Relaxed structures: SrMg9Ag2

In SrMg9Ag2, one Ag atom in 12 was replaced by Cu, In or Pb. All runs used one cell of 72 atoms, in which the atoms and the lattice relaxed.

SrMg9Ag2 (P6/mmm), relaxed in r2SCAN:
{"group": "P6/mmm", "cell": {"a": 9.659, "c": 3.512}, "sites": [["Ag", "2c", "1/3", "2/3", 0], ["Mg", "3f", 0, 0.5, 0], ["Mg", "6m", 0.1958, 0.3916, 0.5], ["Sr", "1a", 0, 0, 0]]}

SrMg9Ag2 (P6/mmm), relaxed in PBEsol:
{"group": "P6/mmm", "cell": {"a": 9.597, "c": 3.502}, "sites": [["Ag", "2c", "1/3", "2/3", 0], ["Mg", "3f", 0, 0.5, 0], ["Mg", "6m", 0.1952, 0.3904, 0.5], ["Sr", "1a", 0, 0, 0]]}

Cu substituting for Ag in SrMg9Ag2 (P6/mmm), 1 in 12, relaxed in r2SCAN:
{"group": "R32", "cell": {"a": 16.679, "c": 21.147}, "sites": [["Ag", "3a", 0, 0, 0], ["Ag", "6c", 0, 0, 0.1717], ["Ag", "6c", 0, 0, 0.3224], ["Ag", "9d", 0, 0.333, 0], ["Ag", "9e", 0, 0.332, 0.5], ["Cu", "3b", 0, 0, 0.5], ["Mg", "9d", 0, 0.1667, 0], ["Mg", "9e", 0, 0.1634, 0.5], ["Mg", "18f", 0, 0.8641, 0.0845], ["Mg", "18f", 0.0001, 0.8721, 0.5843], ["Mg", "18f", 0.0001, 0.856, 0.7519], ["Mg", "18f", 0.0003, 0.1668, 0.67], ["Mg", "18f", 0.0016, 0.1679, 0.1676], ["Mg", "18f", 0.0019, 0.4723, 0.5818], ["Mg", "18f", 0.0019, 0.471, 0.2505], ["Mg", "18f", 0.0037, 0.4724, 0.0828], ["Sr", "9d", 0, 0.6677, 0], ["Sr", "9e", 0, 0.673, 0.5]]}

Cu substituting for Ag in SrMg9Ag2 (P6/mmm), 1 in 12, relaxed in PBEsol:
{"group": "R32", "cell": {"a": 16.552, "c": 21.164}, "sites": [["Ag", "3a", 0, 0, 0], ["Ag", "6c", 0, 0, 0.1731], ["Ag", "6c", 0, 0, 0.3211], ["Ag", "9d", 0, 0.3329, 0], ["Ag", "9e", 0, 0.3316, 0.5], ["Cu", "3b", 0, 0, 0.5], ["Mg", "9d", 0, 0.1665, 0], ["Mg", "9e", 0, 0.1631, 0.5], ["Mg", "18f", 0, 0.8643, 0.085], ["Mg", "18f", 0.0001, 0.8721, 0.585], ["Mg", "18f", 0.0001, 0.8545, 0.7519], ["Mg", "18f", 0.0005, 0.167, 0.6705], ["Mg", "18f", 0.0019, 0.4716, 0.2505], ["Mg", "18f", 0.0019, 0.1682, 0.168], ["Mg", "18f", 0.0024, 0.4729, 0.5816], ["Mg", "18f", 0.0043, 0.4733, 0.0825], ["Sr", "9d", 0, 0.6687, 0], ["Sr", "9e", 0, 0.6738, 0.5]]}

In substituting for Ag in SrMg9Ag2 (P6/mmm), 1 in 12, relaxed in r2SCAN:
{"group": "R32", "cell": {"a": 16.773, "c": 21.026}, "sites": [["Ag", "3a", 0, 0, 0], ["Ag", "6c", 0, 0, 0.1603], ["Ag", "6c", 0, 0, 0.3441], ["Ag", "9d", 0, 0.3337, 0], ["Ag", "9e", 0, 0.3349, 0.5], ["In", "3b", 0, 0, 0.5], ["Mg", "9d", 0, 0.1667, 0], ["Mg", "9e", 0, 0.171, 0.5], ["Mg", "18f", 0.0001, 0.8697, 0.2511], ["Mg", "18f", 0.0001, 0.8604, 0.9178], ["Mg", "18f", 0.0003, 0.1668, 0.3364], ["Mg", "18f", 0.0003, 0.8527, 0.4168], ["Mg", "18f", 0.0016, 0.167, 0.8346], ["Mg", "18f", 0.0019, 0.4726, 0.7505], ["Mg", "18f", 0.002, 0.4712, 0.4152], ["Mg", "18f", 0.0039, 0.4733, 0.9162], ["Sr", "9d", 0, 0.6664, 0], ["Sr", "9e", 0, 0.6604, 0.5]]}

In substituting for Ag in SrMg9Ag2 (P6/mmm), 1 in 12, relaxed in PBEsol:
{"group": "R32", "cell": {"a": 16.675, "c": 20.943}, "sites": [["Ag", "3a", 0, 0, 0], ["Ag", "6c", 0, 0, 0.1593], ["Ag", "6c", 0, 0, 0.3456], ["Ag", "9d", 0, 0.3338, 0], ["Ag", "9e", 0, 0.3353, 0.5], ["In", "3b", 0, 0, 0.5], ["Mg", "9d", 0, 0.1667, 0], ["Mg", "9e", 0, 0.1714, 0.5], ["Mg", "18f", 0.0001, 0.8595, 0.9181], ["Mg", "18f", 0.0001, 0.87, 0.2512], ["Mg", "18f", 0.0003, 0.1667, 0.337], ["Mg", "18f", 0.0004, 0.8514, 0.4171], ["Mg", "18f", 0.002, 0.1671, 0.8348], ["Mg", "18f", 0.0021, 0.4731, 0.7506], ["Mg", "18f", 0.0023, 0.4721, 0.4151], ["Mg", "18f", 0.0044, 0.474, 0.9162], ["Sr", "9d", 0, 0.6662, 0], ["Sr", "9e", 0, 0.6599, 0.5]]}

Pb substituting for Ag in SrMg9Ag2 (P6/mmm), 1 in 12, relaxed in r2SCAN:
{"group": "R32", "cell": {"a": 16.756, "c": 21.174}, "sites": [["Ag", "3a", 0, 0, 0], ["Ag", "6c", 0, 0, 0.1627], ["Ag", "6c", 0, 0, 0.3398], ["Ag", "9d", 0, 0.3334, 0], ["Ag", "9e", 0, 0.3354, 0.5], ["Mg", "9d", 0, 0.1664, 0], ["Mg", "9e", 0, 0.1724, 0.5], ["Mg", "18f", 0, 0.8619, 0.0828], ["Mg", "18f", 0.0001, 0.8674, 0.2504], ["Mg", "18f", 0.0003, 0.1671, 0.665], ["Mg", "18f", 0.0004, 0.8525, 0.4136], ["Mg", "18f", 0.0009, 0.4705, 0.4157], ["Mg", "18f", 0.0013, 0.1669, 0.8341], ["Mg", "18f", 0.0022, 0.4722, 0.7503], ["Mg", "18f", 0.003, 0.4725, 0.9167], ["Pb", "3b", 0, 0, 0.5], ["Sr", "9d", 0, 0.6685, 0], ["Sr", "9e", 0, 0.6618, 0.5]]}

Pb substituting for Ag in SrMg9Ag2 (P6/mmm), 1 in 12, relaxed in PBEsol:
{"group": "R32", "cell": {"a": 16.666, "c": 21.064}, "sites": [["Ag", "3a", 0, 0, 0], ["Ag", "6c", 0, 0, 0.1607], ["Ag", "6c", 0, 0, 0.3421], ["Ag", "9d", 0, 0.3335, 0], ["Ag", "9e", 0, 0.336, 0.5], ["Mg", "9d", 0, 0.1665, 0], ["Mg", "9e", 0, 0.1732, 0.5], ["Mg", "18f", 0, 0.8605, 0.9176], ["Mg", "18f", 0.0002, 0.1669, 0.664], ["Mg", "18f", 0.0002, 0.8686, 0.2506], ["Mg", "18f", 0.0006, 0.8507, 0.4142], ["Mg", "18f", 0.0016, 0.4717, 0.4153], ["Mg", "18f", 0.0018, 0.1669, 0.8345], ["Mg", "18f", 0.0025, 0.4729, 0.7505], ["Mg", "18f", 0.004, 0.4735, 0.9166], ["Pb", "3b", 0, 0, 0.5], ["Sr", "9d", 0, 0.6679, 0], ["Sr", "9e", 0, 0.6609, 0.5]]}
